Computed properties of LaYGa2 (Amm2)

The starting structure is a calculated one from the Open Quantum Materials Database.

Method
The geometry is from r2SCAN (our DFT code, 500 eV cutoff) under symmetry constraints. Values from PBEsol (our DFT code) follow a separate relaxation.

Computing times, on virtual CPUs of a shared AMD EPYC server
Method | k-points | One run
r2SCAN (our DFT code) | 10×10×10 | 98 s on 1 CPU
PBEsol (our DFT code) | 10×10×10 | 58 s on 1 CPU
LAK (VASP) | 10×10×10 | not given
HSE06 (our DFT code) | 8×8×8 | 60 s on 6 CPUs
One run is the wall time to compute the 4-atom cell from scratch, at fixed geometry with those k-points, plus any analysis of its bands, orbitals and charges, which differs between methods.

The plasma energy is the unscreened one, from the bands' slopes on the Fermi surface, which was sampled on a fine grid of its own, and not on the k-mesh. It is not the plasmon's energy, which is shifted by transitions between bands. Among metals that have been measured, Drude fits to optical data mostly come within 10% of such values for simple and noble metals. They are up to about 40% lower for transition metals and their compounds, and lower still for strongly correlated ones. The mean over directions is a root mean square. The resistivity is only the part that phonons cause in a perfect, ordered crystal, by the Boltzmann equation with harmonic phonons and no thermal expansion. In tests, half of 74 compounds measured 1.1 to 2 times r2SCAN's value, or 1.2 to 2.1 times PBEsol's, in part from their defects. A quarter measured more, carbides often several times as much, and a few about a third less than was computed. The mean over directions is the inverse of the mean conductivity, and is near a polycrystal's value.

Structure
data_LaYGa2
_symmetry_space_group_name_H-M 'Amm2'
_symmetry_Int_Tables_number 38
_cell_length_a 4.158
_cell_length_b 4.464
_cell_length_c 11.285
_cell_angle_alpha 90
_cell_angle_beta 90
_cell_angle_gamma 90
loop_
_atom_site_label
_atom_site_fract_x
_atom_site_fract_y
_atom_site_fract_z
Ga1 0 0 0.282
Ga2 0.5 0 0.423
Y1 0.5 0 0.7256
La1 0 0 0.9989

Stability
At 0 K, r2SCAN finds no imaginary vibration in a supercell of 108 atoms.

Properties
Method | Formation energy (eV/atom) | Volume per atom (Å³) | Resistivity from phonons at 300 K (mean over directions), in μΩ cm | Drude plasma energy (mean over directions), in eV
r2SCAN | −0.718 | 26.18 | 88.3 | 2.32
PBEsol | −0.626 | 25.06 | 82.9 | 2.46

It has no band gap in r2SCAN. It has none in HSE06 either.